Crystal record: K2ZrMoO6 (P4/mmm)

The starting structure is that of KTaO3 (Pm-3m), with Ta replaced by equal parts of Zr and Mo in one ordered arrangement.

How was it computed?
The geometry is from r2SCAN (VASP, 520 eV cutoff) under symmetry constraints. Values from the machine-learned potential PET-OMat-S follow a separate relaxation.

Computing times, on virtual CPUs of a shared server
Method | k-points | One run
r2SCAN (VASP) | 9×9×4 | not given
r2SCAN (GPAW) | 9×9×4 | 4.7 min on 8 CPUs
revTPSS (VASP) | 9×9×4 | not given
PET-OMat-S | n/a | under 1 s on 1 CPU
One run is the wall time to compute the 10-atom cell from scratch, at fixed geometry with those k-points, plus any analysis of its bands, orbitals and charges, which differs between methods.

A machine-learned potential finds that this structure, once disturbed, distorts and gains at least 48 meV per atom. The density of states is a broadened average over interpolated bands, and can be 20% or more from the value at the Fermi level itself.

Where are the atoms?
The crystal is tetragonal (P4/mmm). Its primitive cell in POSCAR format:
K2ZrMoO6
1.0
4.0398 0 0
0 4.0398 0
0 0 8.1445
O K Zr Mo
6 2 1 1
Direct
0.5 0 0
0 0.5 0
0 0 0.2272
0.5 0 0.5
0 0.5 0.5
0 0 0.7728
0.5 0.5 0.2526
0.5 0.5 0.7474
0 0 0.5
0 0 0

What does the calculation predict?
Method | Formation energy (eV/atom) | Volume per atom (Å³) | Bulk modulus (GPa) | Density of states at E_F (states/eV per atom)
r2SCAN | −2.602 | 13.29 | n/a | 0.10
PET-OMat-S | n/a | 13.62 | 140 | n/a

It has no band gap in r2SCAN, and the states at the Fermi level are mainly O p and Mo d.

What is known of its stability?
At 0 K, PET-OMat-S finds it unstable, with imaginary vibration at the zone centre (down to 294i cm⁻¹).